Relaxed structures: InBO3

In InBO3, every In atom was replaced by Ga or Lu. Each began in the structure of InBO3, and the atoms and the lattice relaxed within its symmetry.

InBO3 (R-3c), relaxed in PBEsol (VASP):
{"group": "R-3c", "cell": {"a": 4.856, "c": 15.446}, "sites": [["B", "6a", 0, 0, 0.25], ["In", "6b", 0, 0, 0], ["O", "18e", 0, 0.2847, 0.75]]}

InBO3 (R-3c), relaxed in LDA (Quantum ESPRESSO):
{"group": "R-3c", "cell": {"a": 4.808, "c": 15.184}, "sites": [["B", "6a", 0, 0, 0.25], ["In", "6b", 0, 0, 0], ["O", "18e", 0, 0.2855, 0.75]]}

GaBO3 (R-3c), relaxed in PBEsol (VASP):
{"group": "R-3c", "cell": {"a": 4.59, "c": 14.172}, "sites": [["B", "6a", 0, 0, 0.25], ["Ga", "6b", 0, 0, 0], ["O", "18e", 0, 0.3012, 0.25]]}

GaBO3 (R-3c), held on the lattice of InBO3, relaxed in PBEsol (VASP):
{"group": "R-3c", "cell": {"a": 4.856, "c": 15.446}, "sites": [["B", "6a", 0, 0, 0.25], ["Ga", "6b", 0, 0, 0], ["O", "18e", 0, 0.2911, 0.25]]}
